Relaxed structures: RaSrCaFeO6

In RaSrCaFeO6, every O atom was replaced by S or Se. Each began in the structure of RaSrCaFeO6, and the atoms and the lattice relaxed within its symmetry.

RaSrCaFeO6 (F-43m), spin-polarized, relaxed in PBEsol+U (VASP):
{"group": "F-43m", "cell": {"a": 8.159}, "sites": [["Ca", "4c", 0.25, 0.25, 0.25], ["Fe", "4d", 0.25, 0.25, 0.75], ["O", "24g", 0.0241, 0.25, 0.75], ["Ra", "4a", 0, 0, 0], ["Sr", "4b", 0, 0, 0.5]]}

RaSrCaFeO6 (F-43m), spin-polarized, relaxed in r2SCAN+rVV10 (our DFT code):
{"group": "F-43m", "cell": {"a": 8.17}, "sites": [["Ca", "4c", 0.25, 0.25, 0.25], ["Fe", "4d", 0.25, 0.25, 0.75], ["O", "24g", 0.0251, 0.25, 0.75], ["Ra", "4a", 0, 0, 0], ["Sr", "4b", 0, 0, 0.5]]}

RaSrCaFeS6 (F-43m), spin-polarized, relaxed in PBEsol (our DFT code):
{"group": "F-43m", "cell": {"a": 9.683}, "sites": [["Ca", "4c", 0.25, 0.25, 0.25], ["Fe", "4d", 0.25, 0.25, 0.75], ["Ra", "4a", 0, 0, 0], ["S", "24g", 0.0198, 0.25, 0.75], ["Sr", "4b", 0, 0, 0.5]]}

RaSrCaFeS6 (F-43m), spin-polarized, relaxed in r2SCAN+rVV10 (our DFT code):
{"group": "F-43m", "cell": {"a": 9.806}, "sites": [["Ca", "4c", 0.25, 0.25, 0.25], ["Fe", "4d", 0.25, 0.25, 0.75], ["Ra", "4a", 0, 0, 0], ["S", "24g", 0.0191, 0.25, 0.75], ["Sr", "4b", 0, 0, 0.5]]}

RaSrCaFeSe6 (F-43m), spin-polarized, relaxed in PBEsol (our DFT code):
{"group": "F-43m", "cell": {"a": 10.135}, "sites": [["Ca", "4c", 0.25, 0.25, 0.25], ["Fe", "4d", 0.25, 0.25, 0.75], ["Ra", "4a", 0, 0, 0], ["Se", "24g", 0.0182, 0.25, 0.75], ["Sr", "4b", 0, 0, 0.5]]}

RaSrCaFeSe6 (F-43m), spin-polarized, relaxed in PBEsol+U (VASP):
{"group": "F-43m", "cell": {"a": 10.288}, "sites": [["Ca", "4c", 0.25, 0.25, 0.25], ["Fe", "4d", 0.25, 0.25, 0.75], ["Ra", "4a", 0, 0, 0], ["Se", "24g", 0.0138, 0.25, 0.75], ["Sr", "4b", 0, 0, 0.5]]}

RaSrCaFeSe6 (F-43m), spin-polarized, relaxed in r2SCAN+rVV10 (our DFT code):
{"group": "F-43m", "cell": {"a": 10.301}, "sites": [["Ca", "4c", 0.25, 0.25, 0.25], ["Fe", "4d", 0.25, 0.25, 0.75], ["Ra", "4a", 0, 0, 0], ["Se", "24g", 0.0161, 0.25, 0.75], ["Sr", "4b", 0, 0, 0.5]]}
